Relaxed structures: CsRbSnF6

Biaxial strain was applied to CsRbSnF6 in the (10-10) plane. Positive strain is tensile. The atoms and the rest of the lattice relaxed, so that the only stress is the imposed one.

CsRbSnF6 (P3m1), -1% biaxial strain in the (10-10) plane, relaxed in PBEsol (VASP):
{"group": "Cm", "cell": {"a": 10.795, "b": 6.119, "c": 4.859, "beta": 90.23}, "sites": [["Cs", "2a", 0.1677, 0.5, 0.7022], ["F", "2a", 0.1549, 0, 0.7761], ["F", "2a", 0.3464, 0.5, 0.2242], ["F", "4b", 0.0768, 0.2342, 0.2251], ["F", "4b", 0.4219, 0.2634, 0.7748], ["Rb", "2a", 0.3337, 0, 0.2999], ["Sn", "2a", 0.4999, 0.5, 0.9978]]}

CsRbSnF6 (P3m1), +1% biaxial strain in the (10-10) plane, relaxed in PBEsol (VASP):
{"group": "Cm", "cell": {"a": 10.62, "b": 6.242, "c": 4.958, "beta": 90.28}, "sites": [["Cs", "2a", 0.3342, 0, 0.6985], ["F", "2a", 0.1559, 0, 0.2223], ["F", "2a", 0.3424, 0.5, 0.7779], ["F", "4b", 0.078, 0.232, 0.7789], ["F", "4b", 0.4223, 0.2701, 0.2216], ["Rb", "2a", 0.167, 0.5, 0.3016], ["Sn", "2a", 0.4999, 0.5, 0.9985]]}

CsRbSnF6 (P3m1), +2% biaxial strain in the (10-10) plane, relaxed in PBEsol (VASP):
{"group": "Cm", "cell": {"a": 10.536, "b": 6.304, "c": 5.007, "beta": 90.68}, "sites": [["Cs", "2a", 0.3348, 0, 0.6972], ["F", "2a", 0.1572, 0, 0.222], ["F", "2a", 0.341, 0.5, 0.7784], ["F", "4b", 0.0778, 0.2298, 0.7816], ["F", "4b", 0.422, 0.2723, 0.2199], ["Rb", "2a", 0.1676, 0.5, 0.3004], ["Sn", "2a", 0.4997, 0.5, 0.999]]}

CsRbSnF6 (P3m1), +2% biaxial strain in the (10-10) plane, other dimensions held, relaxed in PBEsol (VASP):
{"group": "Cm", "cell": {"a": 10.705, "b": 6.304, "c": 5.007, "beta": 90.0}, "sites": [["Cs", "2a", 0.3342, 0, 0.6976], ["F", "2a", 0.1548, 0, 0.2192], ["F", "2a", 0.3435, 0.5, 0.7821], ["F", "4b", 0.0773, 0.2298, 0.7803], ["F", "4b", 0.4228, 0.2721, 0.2209], ["Rb", "2a", 0.1676, 0.5, 0.2995], ["Sn", "2a", 0.4998, 0.5, 0.9991]]}
